Crystal record: ScCoBC (Pm)

ScCoBC was modelled from ScCoC2 (Amm2) by making a 3 + 3 superlattice of C and B (001) planes (on the ordered crystal's own axes), then rearranging the B and C atoms into a pattern of space group Pm.

We optimised the atoms and lattice with plane-wave r2SCAN in our DFT code, keeping the symmetry. We then ran the hybrid HSE06 (our DFT code) on the result. For comparison we relaxed it with PBEsol (our DFT code).

Computing times, on virtual CPUs of a shared AMD EPYC server
Method | k-points | One run
r2SCAN (our DFT code) | 10×7×2 | 2.6 min on 2 CPUs
r2SCAN (VASP) | 10×7×2 | not given
PBEsol (our DFT code) | 10×7×2 | 2.5 min on 1 CPU
r2SCAN+rVV10 (our DFT code) | 10×7×2 | 1.9 min on 2 CPUs
HSE06 (our DFT code) | 10×7×2 | 8.9 min on 8 CPUs
One run is the wall time to compute the 24-atom cell from scratch, at fixed geometry with those k-points, plus any analysis of its bands, orbitals and charges, which differs between methods.

The properties listed below are for a state with no moment on Co. The formation energy's elemental references include diamond-cubic C. HSE06 tends to make a metal's bands too wide and its moments too large, so a GGA is often nearer to measurement. The density of states is a broadened average over interpolated bands, and can be 20% or more from the value at the Fermi level itself.

The crystal is monoclinic (Pm). Its primitive cell in POSCAR format:
ScCoBC
1.0
3.3402 0 0
0 4.6009 0.0363
0 0.1374 17.2054
B C Sc Co
6 6 6 6
Direct
0.5 0.1569 0.095
0.5 0.1815 0.4323
0.5 0.1712 0.7641
0.5 0.6684 0.2634
0.5 0.3571 0.5979
0.5 0.3403 0.9315
0.5 0.68 0.5968
0.5 0.664 0.931
0.5 0.8354 0.0992
0.5 0.8589 0.4289
0.5 0.8479 0.7639
0.5 0.3458 0.264
0 0.9775 0.9975
0 0.0349 0.331
0 0.9924 0.665
0 0.5202 0.1633
0 0.5441 0.4986
0 0.5286 0.8319
0.5 0.505 0.0376
0.5 0.5312 0.3702
0.5 0.5176 0.7042
0.5 0.0175 0.2039
0.5 0.0204 0.5374
0.5 0.0016 0.8707

Property | r2SCAN | HSE06 | PBEsol
Formation energy (eV/atom) | −0.394 | n/a | −0.390
Volume per atom (Å³) | 11.02 | n/a | 10.73
Density of states within 0.4 eV of E_F (states/eV per atom) | 0.57 | 0.38 | 0.63

It has no band gap in r2SCAN. It has none in HSE06 either.

At 0 K, the machine-learned potential MACE-MPA-0 finds no imaginary vibration at the zone centre.